Relaxed structures: Hf3Te2

A uniaxial stress strained Hf3Te2 along [100]. Positive strain is tensile. The atoms and the rest of the lattice relaxed, so that the only stress is the imposed one.

Hf3Te2 (I4/mmm), relaxed in r2SCAN+D3(BJ) (our DFT code):
{"group": "I4/mmm", "cell": {"a": 3.678, "c": 18.193}, "sites": [["Hf", "2a", 0, 0, 0], ["Hf", "4e", 0, 0, 0.4056], ["Te", "4e", 0, 0, 0.1662]]}

Hf3Te2 (I4/mmm), relaxed in rVV10 (Quantum ESPRESSO):
{"group": "I4/mmm", "cell": {"a": 3.717, "c": 18.421}, "sites": [["Hf", "2a", 0, 0, 0], ["Hf", "4e", 0, 0, 0.4074], ["Te", "4e", 0, 0, 0.1667]]}

Hf3Te2 (I4/mmm), relaxed in vdW-DF2 (VASP):
{"group": "I4/mmm", "cell": {"a": 3.791, "c": 19.45}, "sites": [["Hf", "2a", 0, 0, 0], ["Hf", "4e", 0, 0, 0.4127], ["Te", "4e", 0, 0, 0.1601]]}

Hf3Te2 (I4/mmm), +0.75% uniaxial strain along [100], relaxed in r2SCAN+D3(BJ) (our DFT code):
{"group": "Immm", "cell": {"a": 3.663, "b": 3.706, "c": 18.174}, "sites": [["Hf", "2b", 0, 0.5, 0.5], ["Hf", "4j", 0, 0.5, 0.0943], ["Te", "4j", 0, 0.5, 0.3338]]}

Hf3Te2 (I4/mmm), +0.75% uniaxial strain along [100], relaxed in rVV10 (Quantum ESPRESSO):
{"group": "Immm", "cell": {"a": 3.701, "b": 3.745, "c": 18.397}, "sites": [["Hf", "2b", 0, 0.5, 0.5], ["Hf", "4j", 0, 0.5, 0.0926], ["Te", "4j", 0, 0.5, 0.3333]]}

Hf3Te2 (I4/mmm), +0.75% uniaxial strain along [100], relaxed in vdW-DF2 (VASP):
{"group": "Immm", "cell": {"a": 3.778, "b": 3.82, "c": 19.423}, "sites": [["Hf", "2a", 0, 0, 0], ["Hf", "4i", 0, 0, 0.4128], ["Te", "4i", 0, 0, 0.1601]]}

Hf3Te2 (I4/mmm), +1.5% uniaxial strain along [100], relaxed in r2SCAN+D3(BJ) (our DFT code):
{"group": "Immm", "cell": {"a": 3.651, "b": 3.734, "c": 18.15}, "sites": [["Hf", "2b", 0, 0.5, 0.5], ["Hf", "4j", 0, 0.5, 0.0943], ["Te", "4j", 0, 0.5, 0.3339]]}

Hf3Te2 (I4/mmm), +1.5% uniaxial strain along [100], relaxed in rVV10 (Quantum ESPRESSO):
{"group": "Immm", "cell": {"a": 3.687, "b": 3.773, "c": 18.367}, "sites": [["Hf", "2a", 0, 0, 0], ["Hf", "4i", 0, 0, 0.4074], ["Te", "4i", 0, 0, 0.1668]]}

Hf3Te2 (I4/mmm), +1.5% uniaxial strain along [100], relaxed in vdW-DF2 (VASP):
{"group": "Immm", "cell": {"a": 3.763, "b": 3.848, "c": 19.406}, "sites": [["Hf", "2a", 0, 0, 0], ["Hf", "4i", 0, 0, 0.4128], ["Te", "4i", 0, 0, 0.16]]}

Hf3Te2 (I4/mmm), +2.25% uniaxial strain along [100], relaxed in r2SCAN+D3(BJ) (our DFT code):
{"group": "Immm", "cell": {"a": 3.638, "b": 3.761, "c": 18.13}, "sites": [["Hf", "2b", 0, 0.5, 0.5], ["Hf", "4j", 0, 0.5, 0.0943], ["Te", "4j", 0, 0.5, 0.3339]]}

Hf3Te2 (I4/mmm), +2.25% uniaxial strain along [100], relaxed in rVV10 (Quantum ESPRESSO):
{"group": "Immm", "cell": {"a": 3.675, "b": 3.801, "c": 18.344}, "sites": [["Hf", "2a", 0, 0, 0], ["Hf", "4i", 0, 0, 0.4074], ["Te", "4i", 0, 0, 0.1667]]}

Hf3Te2 (I4/mmm), +2.25% uniaxial strain along [100], relaxed in vdW-DF2 (VASP):
{"group": "Immm", "cell": {"a": 3.749, "b": 3.877, "c": 19.386}, "sites": [["Hf", "2a", 0, 0, 0], ["Hf", "4i", 0, 0, 0.4128], ["Te", "4i", 0, 0, 0.16]]}

Hf3Te2 (I4/mmm), +2.25% uniaxial strain along [100], other dimensions held, relaxed in r2SCAN+D3(BJ) (our DFT code):
{"group": "Immm", "cell": {"a": 3.678, "b": 3.761, "c": 18.192}, "sites": [["Hf", "2a", 0, 0, 0], ["Hf", "4i", 0, 0, 0.4062], ["Te", "4i", 0, 0, 0.1651]]}

Hf3Te2 (I4/mmm), +2.25% uniaxial strain along [100], other dimensions held, relaxed in rVV10 (Quantum ESPRESSO):
{"group": "Immm", "cell": {"a": 3.717, "b": 3.801, "c": 18.422}, "sites": [["Hf", "2b", 0, 0.5, 0.5], ["Hf", "4j", 0, 0.5, 0.0918], ["Te", "4j", 0, 0.5, 0.3344]]}

Hf3Te2 (I4/mmm), +2.25% uniaxial strain along [100], other dimensions held, relaxed in vdW-DF2 (VASP):
{"group": "Immm", "cell": {"a": 3.791, "b": 3.877, "c": 19.448}, "sites": [["Hf", "2b", 0, 0.5, 0.5], ["Hf", "4j", 0, 0.5, 0.0864], ["Te", "4j", 0, 0.5, 0.341]]}
